Relaxed structures: Bi2InSb3Te9

In a sheet of Bi2InSb3Te9, every Te atom was replaced by S or Se. Each began in the structure of Bi2InSb3Te9, and the atoms and the in-plane lattice relaxed within its symmetry.

A sheet of Bi2InSb3Te9, relaxed in PBEsol (VASP):
15
Lattice="11.2879 0.0041 0 -0.8082 4.1904 0 0 0 20.4175" pbc="T T F"
Te 4.829 0.931 6.528
Te 8.083 3.732 6.516
Te 0.826 2.332 6.612
In 2.437 0.47 8.151
Sb 9.696 1.87 8.206
Sb 5.647 3.262 8.161
Te 0.058 0.011 10.137
Te 7.24 1.396 10.13
Te 3.153 2.781 10.062
Sb 0.79 2.325 12.123
Bi 8.077 3.731 12.148
Bi 4.816 0.929 12.166
Te 2.331 0.45 13.848
Te 9.755 1.882 13.882
Te 5.62 3.257 13.917

A sheet of Bi2InSb3S9, relaxed in PBEsol (VASP):
15
Lattice="10.3206 0.0138 0 -0.7352 3.8119 0 0 0 19.5683" pbc="T T F"
S 7.406 3.405 6.494
S 4.377 0.844 6.575
S 0.772 2.126 6.661
Sb 8.872 1.711 7.915
Sb 5.146 2.969 7.904
In 2.205 0.425 7.961
S 2.887 2.534 9.582
S 0.06 0.012 9.704
S 6.624 1.278 9.736
Sb 0.722 2.116 11.538
Bi 7.4 3.404 11.519
Bi 4.395 0.848 11.55
S 2.125 0.41 12.992
S 8.974 1.731 13
S 5.132 2.967 13.022

A sheet of Bi2InSb3Se9, relaxed in PBEsol (VASP):
15
Lattice="10.6705 0.0113 0 -0.7613 3.9468 0 0 0 19.9069" pbc="T T F"
Se 4.545 0.877 6.541
Se 7.645 3.521 6.485
Se 0.796 2.2 6.635
In 2.297 0.443 8.036
Sb 9.168 1.768 8.028
Sb 5.337 3.076 8.001
Se 2.975 2.621 9.769
Se 0.056 0.011 9.87
Se 6.851 1.321 9.889
Bi 4.549 0.877 11.791
Sb 0.744 2.19 11.765
Bi 7.644 3.521 11.771
Se 2.204 0.425 13.334
Se 9.249 1.784 13.362
Se 5.306 3.07 13.383
